Relaxed structures: InAl5N6

In InAl5N6, one N atom in 24 (site 6 of 6) was replaced by C or Si. All runs used one cell of 48 atoms, in which the atoms and the lattice relaxed.

C substituting for N (site 6 of 6) in InAl5N6 (P3m1), 1 in 24, relaxed in PBEsol (VASP):
{"group": "P3m1", "cell": {"a": 6.341, "c": 15.549}, "sites": [["Al", "1a", 0, 0, 0.0145], ["Al", "1a", 0, 0, 0.3336], ["Al", "1a", 0, 0, 0.6485], ["Al", "1c", "2/3", "1/3", 0.1745], ["Al", "1c", "2/3", "1/3", 0.4934], ["Al", "3d", 0.0012, 0.5006, 0.6527], ["Al", "3d", 0.1666, 0.3331, 0.174], ["Al", "3d", 0.1673, 0.3346, 0.4923], ["Al", "3d", 0.5002, 0.0003, 0.015], ["Al", "3d", 0.5002, 0.0003, 0.3333], ["C", "1a", 0, 0, 0.7739], ["In", "1c", "2/3", "1/3", 0.8349], ["In", "3d", 0.1661, 0.3322, 0.8386], ["N", "1a", 0, 0, 0.1366], ["N", "1a", 0, 0, 0.4556], ["N", "1c", "2/3", "1/3", 0.296], ["N", "1c", "2/3", "1/3", 0.616], ["N", "1c", "2/3", "1/3", 0.9767], ["N", "3d", 0.0027, 0.5013, 0.7748], ["N", "3d", 0.1666, 0.3332, 0.296], ["N", "3d", 0.1675, 0.335, 0.9792], ["N", "3d", 0.1679, 0.3358, 0.6139], ["N", "3d", 0.5003, 0.0006, 0.137], ["N", "3d", 0.5004, 0.0007, 0.4551]]}

Si substituting for N (site 6 of 6) in InAl5N6 (P3m1), 1 in 24, spin-polarized, relaxed in PBEsol (VASP):
{"group": "P3m1", "cell": {"a": 6.356, "c": 15.791}, "sites": [["Al", "1a", 0, 0, 0.0187], ["Al", "1a", 0, 0, 0.3348], ["Al", "1a", 0, 0, 0.6136], ["Al", "1c", "2/3", "1/3", 0.1765], ["Al", "1c", "2/3", "1/3", 0.4927], ["Al", "3d", 0.003, 0.5015, 0.6528], ["Al", "3d", 0.1661, 0.3321, 0.1761], ["Al", "3d", 0.1729, 0.3458, 0.4871], ["Al", "3d", 0.5011, 0.0022, 0.3314], ["Al", "3d", 0.5016, 0.0032, 0.0204], ["In", "1c", "2/3", "1/3", 0.8322], ["In", "3d", 0.1731, 0.3461, 0.8495], ["N", "1a", 0, 0, 0.1396], ["N", "1a", 0, 0, 0.4587], ["N", "1c", "2/3", "1/3", 0.2956], ["N", "1c", "2/3", "1/3", 0.6147], ["N", "1c", "2/3", "1/3", 0.9798], ["N", "3d", 0.0078, 0.5039, 0.7745], ["N", "3d", 0.1659, 0.3317, 0.2971], ["N", "3d", 0.1687, 0.3373, 0.9874], ["N", "3d", 0.1726, 0.3452, 0.6062], ["N", "3d", 0.5005, 0.0011, 0.141], ["N", "3d", 0.5018, 0.0036, 0.451], ["Si", "1a", 0, 0, 0.7591]]}
